Relaxed structures: WS2

A second layer was laid on a sheet of WS2, in different stackings. The atoms and the in-plane lattice relaxed, and the threefold axis kept the layers from sliding.

A sheet of WS2, relaxed in rev-vdW-DF2 (Quantum ESPRESSO):
3
Lattice="3.1694 0 0 -1.5847 2.7448 0 0 0 16.149" pbc="T T F"
S 0 1.83 6.497
W 1.585 0.915 8.075
S 0 1.83 9.652

A sheet of WS2, two layers, parallel, S over S, relaxed in rev-vdW-DF2 (Quantum ESPRESSO):
6
Lattice="3.1692 0 0 -1.5846 2.7446 0 0 0 22.9739" pbc="T T F"
S 0 0 6.499
W 0 1.83 8.077
S 0 0 9.656
S 0 0 13.318
W 0 1.83 14.897
S 0 0 16.475

A sheet of WS2, two layers, parallel, S over W, relaxed in rev-vdW-DF2 (Quantum ESPRESSO):
6
Lattice="3.1712 0 0 -1.5856 2.7463 0 0 0 22.2739" pbc="T T F"
S 0 0 6.45
W 0 1.831 8.027
S 0 0 9.605
S 0 1.831 12.669
W 1.586 0.915 14.247
S 0 1.831 15.824

A sheet of WS2, two layers, turned 180°, S over S, relaxed in rev-vdW-DF2 (Quantum ESPRESSO):
6
Lattice="3.1692 0 0 -1.5846 2.7446 0 0 0 22.9739" pbc="T T F"
S 0 0 6.514
W 0 1.83 8.091
S 0 0 9.67
S 0 0 13.304
W 1.585 0.915 14.882
S 0 0 16.46

A sheet of WS2, two layers, turned 180°, S over W, relaxed in rev-vdW-DF2 (Quantum ESPRESSO):
6
Lattice="3.17 0 0 -1.585 2.7453 0 0 0 22.2739" pbc="T T F"
S 0 0 6.443
W 0 1.83 8.021
S 0 0 9.6
S 0 1.83 12.674
W 0 0 14.253
S 0 1.83 15.831
